Orthorhombic PrV2CSb from first principles

The starting structure is that of LaFe2AsN (Cmcm), with La replaced by Pr, Fe replaced by V, N replaced by C, and As replaced by Sb.

Method
VASP relaxed the atoms and the lattice in PBE, with PBE PAW potentials (C, V_pv, Sb, Pr_3), a 520 eV cutoff, Gaussian smearing of 0.1 eV and 7×7×4 k-points along the computed cell's own vectors. The spins are collinear and spin–orbit coupling is left out, so no moment has an orbital part. An atom's moment is the part within a sphere round it, so the atoms' moments needn't add up to the cell's.

Computing times, on virtual CPUs of a shared Intel Xeon server
Method | k-points | Work | Runs | Total CPU time
PBE (VASP) | 7×7×4 | 1 cell of 10 atoms, relaxed | 6 | 3.7 h
A total includes any relaxation, mostly from another method's geometry, and further runs for band edges, spin states, other properties or references, whose cells and meshes can differ.

The 4f electrons of Pr are frozen in the core, as in Pr³⁺, so no computed moment includes theirs. By Hund's rules the free ion has 3.2 μB, from spin and orbit together, and a crystal's field can lower that. The PBE formation energy is against the pure elements, each relaxed by the same method, and has no fitted corrections. In a test on known compounds, such values lay typically 0.05 eV per atom from measured enthalpies, and over 0.18 in one case of ten. It doesn't show whether the crystal is stable against other compounds.

Results
Net spin moment of the 10-atom cell, without the 4f electrons of Pr: PBE gives 0.00 μB
Formation energy: PBE gives −0.282 eV/atom
Volume: PBE gives 18.15 Å³ per atom

In PBE the state given has no atom with a moment of 0.1 μB or more, and no gap or one of under 0.1 eV. Its spins started with sizes of 2.5 μB on V. The crystal was first relaxed from a start with parallel spins, and two other patterns of signs were then tried at that geometry. Both ended with much the same moments as the first. An order that wasn't tried may lie lower. The relaxation kept the symmetry of the atoms and their starting spins. Any distortions of under 0.02 Å were then averaged out.

Structure
The crystal is orthorhombic, Cmcm (No. 63), with a = 3.985 Å, b = 11.647 Å, c = 7.820 Å. These and the sites are of the conventional cell, and the computed one has 10 atoms.

Element | Site | Position | Spin moment in PBE, without the 4f electrons of Pr (μB)
C | 4a | 0, 0, 0 | 0.00
V | 8f | 0, 0.1610, 0.0625 | 0.00
Sb | 4c | 0, 0.7471, 1/4 | 0.00
Pr | 4c | 0, 0.4691, 1/4 | 0.00